Relaxed structures: MnAu2

Films of MnAu2 with (001) faces were cut to different thicknesses. Each has the bulk's composition, and bare surfaces. The in-plane lattice was held at the bulk's, and all atoms relaxed.

The (001) surface of MnAu2 (I4/mmm), 4.3 Å film, spin-polarized, relaxed in PBEsol (VASP):
3
Lattice="3.341 0 0 0 3.341 0 0 0 15.7673" pbc="T T F"
Au 0 0 6.455
Mn 1.671 1.671 7.884
Au 0 0 9.312

The (001) surface of MnAu2 (I4/mmm), 8.6 Å film, spin-polarized, relaxed in PBEsol (VASP):
6
Lattice="3.341 0 0 0 3.341 0 0 0 20.0659" pbc="T T F"
Au 0 0 6.472
Mn 1.671 1.671 7.817
Au 0 0 9.281
Au 1.671 1.671 10.785
Mn 0 0 12.249
Au 1.671 1.671 13.594

The (001) surface of MnAu2 (I4/mmm), 12.9 Å film, spin-polarized, relaxed in PBEsol (VASP):
9
Lattice="3.341 0 0 0 3.341 0 0 0 24.3646" pbc="T T F"
Au 0 0 6.497
Mn 1.671 1.671 7.865
Au 0 0 9.277
Au 1.671 1.671 10.791
Mn 0 0 12.182
Au 1.671 1.671 13.573
Au 0 0 15.088
Mn 1.671 1.671 16.5
Au 0 0 17.868

The (001) surface of MnAu2 (I4/mmm), 17.2 Å film, spin-polarized, relaxed in PBEsol (VASP):
12
Lattice="3.341 0 0 0 3.341 0 0 0 28.6633" pbc="T T F"
Au 0 0 6.472
Mn 1.671 1.671 7.842
Au 0 0 9.266
Au 1.671 1.671 10.78
Mn 0 0 12.192
Au 1.671 1.671 13.56
Au 0 0 15.103
Mn 1.671 1.671 16.472
Au 0 0 17.883
Au 1.671 1.671 19.397
Mn 0 0 20.821
Au 1.671 1.671 22.191
